Relaxed structures: Cd5ZnS4Se2

In Cd5ZnS4Se2, every Zn atom was replaced by Hg or Pb. Each began in the structure of Cd5ZnS4Se2, and the atoms and the lattice relaxed within its symmetry.

Cd5ZnS4Se2 (P3m1), relaxed in PBEsol:
{"group": "P3m1", "cell": {"a": 4.116, "c": 20.329}, "sites": [["Cd", "1a", 0, 0, 0.4977], ["Cd", "1a", 0, 0, 0.8422], ["Cd", "1c", "2/3", "1/3", 0.0078], ["Cd", "1c", "2/3", "1/3", 0.3177], ["Cd", "1c", "2/3", "1/3", 0.6772], ["S", "1a", 0, 0, 0.2767], ["S", "1a", 0, 0, 0.9661], ["S", "1c", "2/3", "1/3", 0.1322], ["S", "1c", "2/3", "1/3", 0.8007], ["Se", "1a", 0, 0, 0.6263], ["Se", "1c", "2/3", "1/3", 0.4469], ["Zn", "1a", 0, 0, 0.1625]]}

Cd5HgS4Se2 (P3m1), relaxed in r2SCAN:
{"group": "P3m1", "cell": {"a": 4.227, "c": 20.654}, "sites": [["Cd", "1a", 0, 0, 0.5007], ["Cd", "1a", 0, 0, 0.8375], ["Cd", "1c", "2/3", "1/3", 0.3249], ["Cd", "1c", "2/3", "1/3", 0.6761], ["Cd", "1c", "2/3", "1/3", 0.9989], ["Hg", "1a", 0, 0, 0.1626], ["S", "1a", 0, 0, 0.2873], ["S", "1a", 0, 0, 0.961], ["S", "1c", "2/3", "1/3", 0.1226], ["S", "1c", "2/3", "1/3", 0.7994], ["Se", "1a", 0, 0, 0.6292], ["Se", "1c", "2/3", "1/3", 0.4539]]}

Cd5HgS4Se2 (P3m1), relaxed in PBEsol:
{"group": "P3m1", "cell": {"a": 4.187, "c": 20.484}, "sites": [["Cd", "1a", 0, 0, 0.5008], ["Cd", "1a", 0, 0, 0.8376], ["Cd", "1c", "2/3", "1/3", 0.3248], ["Cd", "1c", "2/3", "1/3", 0.6764], ["Cd", "1c", "2/3", "1/3", 0.9989], ["Hg", "1a", 0, 0, 0.1624], ["S", "1a", 0, 0, 0.287], ["S", "1a", 0, 0, 0.9611], ["S", "1c", "2/3", "1/3", 0.1226], ["S", "1c", "2/3", "1/3", 0.7995], ["Se", "1a", 0, 0, 0.6291], ["Se", "1c", "2/3", "1/3", 0.4537]]}

Cd5PbS4Se2 (P3m1), unstable to distortion according to a learned potential, relaxed in r2SCAN:
{"group": "P3m1", "cell": {"a": 4.25, "c": 21.504}, "sites": [["Cd", "1a", 0, 0, 0.5084], ["Cd", "1a", 0, 0, 0.8298], ["Cd", "1c", "2/3", "1/3", 0.3412], ["Cd", "1c", "2/3", "1/3", 0.6761], ["Cd", "1c", "2/3", "1/3", 0.9835], ["Pb", "1a", 0, 0, 0.1644], ["S", "1a", 0, 0, 0.3045], ["S", "1a", 0, 0, 0.9494], ["S", "1c", "2/3", "1/3", 0.103], ["S", "1c", "2/3", "1/3", 0.7954], ["Se", "1a", 0, 0, 0.6328], ["Se", "1c", "2/3", "1/3", 0.4655]]}

Cd5PbS4Se2 (P3m1), unstable to distortion according to a learned potential, relaxed in PBEsol:
{"group": "P3m1", "cell": {"a": 4.212, "c": 21.314}, "sites": [["Cd", "1a", 0, 0, 0.5084], ["Cd", "1a", 0, 0, 0.83], ["Cd", "1c", "2/3", "1/3", 0.3408], ["Cd", "1c", "2/3", "1/3", 0.6763], ["Cd", "1c", "2/3", "1/3", 0.9838], ["Pb", "1a", 0, 0, 0.1648], ["S", "1a", 0, 0, 0.3043], ["S", "1a", 0, 0, 0.9495], ["S", "1c", "2/3", "1/3", 0.103], ["S", "1c", "2/3", "1/3", 0.7954], ["Se", "1a", 0, 0, 0.6326], ["Se", "1c", "2/3", "1/3", 0.4651]]}
